Orthorhombic Sc4BiSb3 from first principles

This crystal was derived from Sc4AsSb3 (Cmmm) by replacing As by Bi.

Method
Structure relaxed by r2SCAN in our DFT code. Relaxed separately: the hybrid HSE06 (our DFT code), PBEsol (our DFT code) and the machine-learned potential MACE-MPA-0.

Computing times, on virtual CPUs of a shared AMD EPYC server
Method | k-points | One run
r2SCAN (our DFT code) | 6×6×9 | 73 s on 1 CPU
r2SCAN (VASP) | 6×6×9 | not given
PBEsol (our DFT code) | 6×6×9 | 42 s on 1 CPU
mBEEF (VASP) | 6×6×9 | not given
r2SCAN+SOC (our DFT code) | 6×6×9 | 84 s on 4 CPUs
HSE06 (our DFT code) | 5×5×7 | 38 s on 6 CPUs
MACE-MPA-0 | n/a | under 1 s on 1 CPU
One run is the wall time to compute the 8-atom cell from scratch, at fixed geometry with those k-points, plus any analysis of its bands, orbitals and charges, which differs between methods.

HSE06 tends to make a metal's bands too wide and its moments too large, so a GGA is often nearer to measurement. The density of states is a broadened average over interpolated bands, and can be 20% or more from the value at the Fermi level itself.

Structure
The crystal is orthorhombic (Cmmm). Its primitive cell in extended XYZ format, in Å:
8
Lattice="4.1831 -5.9149 0 4.1831 5.9149 0 0 0 4.1798" pbc="T T T"
Sc 2.128 0 0
Sc 6.238 0 0
Sc 4.183 -2.932 2.09
Sc 4.183 2.932 2.09
Bi 0 0 2.09
Sb 4.183 0 2.09
Sb 2.092 2.957 0
Sb 2.092 -2.957 0

Stability
At 0 K, r2SCAN finds no imaginary vibration at the zone centre.

Properties
Property | Method and value
Formation energy (eV/atom) | r2SCAN gives −1.067, HSE06 gives −1.072, PBEsol gives −0.923, MACE-MPA-0 gives −0.871
Volume per atom (Å³) | r2SCAN gives 25.85, HSE06 gives 25.66, PBEsol gives 24.86, MACE-MPA-0 gives 25.99
Bulk modulus (GPa) | HSE06 gives 70, PBEsol gives 70, MACE-MPA-0 gives 64
Density of states at E_F (states/eV per atom) | r2SCAN gives 0.15, HSE06 gives 0.10, PBEsol gives 0.19
Shear modulus (GPa) | HSE06 gives 40, PBEsol gives 37, MACE-MPA-0 gives 39
Debye temperature from elasticity (K) | HSE06 gives 286, PBEsol gives 275, MACE-MPA-0 gives 282
Highest phonon at Γ (cm⁻¹) | r2SCAN gives 242, HSE06 gives 249, PBEsol gives 239, MACE-MPA-0 gives 224

It has no band gap in r2SCAN, and the states at the Fermi level are mainly Sc d. It has none in HSE06 either.